Computed properties of In4Ga2Al3Sb3As6 (Cm)

In4Ga2Al3Sb3As6 was derived from Ga2AlPAs2 (P3m1; itself made from GaAs by substitution) by replacing P by Sb, then replacing 66.7% of the Ga by In in an ordered pattern.

We optimised the atoms and lattice with plane-wave PBEsol, keeping the symmetry. We then ran the hybrid HSE06 on the result. For comparison we relaxed it with the machine-learned potential PET-OMAD-S.

Computing times, on virtual CPUs of a shared Intel Xeon (Granite Rapids) server
Method | k-points | One run
PBEsol | 4×4×2 | 2.3 min on 2 CPUs
r2SCAN | 4×4×2 | 2 min on 1 CPU
HSE06 | 2×2×1 | 3.2 min on 4 CPUs
PET-OMAD-S | n/a | under 1 s on 1 CPU
One run is the wall time to compute the 18-atom cell from scratch, at fixed geometry with those k-points, plus any analysis of its bands, orbitals and charges, which differs between methods.

Property | PBEsol | HSE06 | PET-OMAD-S
Band gap (eV) | 0.00 | 0.37 | n/a
Formation energy (eV/atom) | −0.184 | n/a | −0.189
Volume per atom (Å³) | 27.10 | n/a | 27.08
Bulk modulus (GPa) | n/a | n/a | 53

It has no band gap in PBEsol.

At 0 K, PET-OMAD-S finds no imaginary vibration in a supercell of 72 atoms.

data_In4Ga2Al3Sb3As6
_symmetry_space_group_name_H-M 'Cm'
_symmetry_Int_Tables_number 8
_cell_length_a 7.344
_cell_length_b 12.722
_cell_length_c 10.44
_cell_angle_alpha 90
_cell_angle_beta 90.06
_cell_angle_gamma 90
loop_
_atom_site_label
_atom_site_fract_x
_atom_site_fract_y
_atom_site_fract_z
Al1 0.3323 0.3349 0.3191
Al2 0.3329 0 0.3196
Sb1 0.3267 0.3399 0.5736
Sb2 0.3507 0 0.5742
Ga1 0.9971 0 0.0037
In1 0.0006 0.3348 0.0032
In2 0.1669 0.1653 0.6789
Ga2 0.6718 0 0.6775
As1 0.9988 0 0.2435
As2 0.4989 0.1668 0.2559
As3 0.1578 0.1587 0.928
As4 0.6821 0 0.9141

Al has 3 As at 2.54 to 2.58 and 1 Sb at 2.66 Å.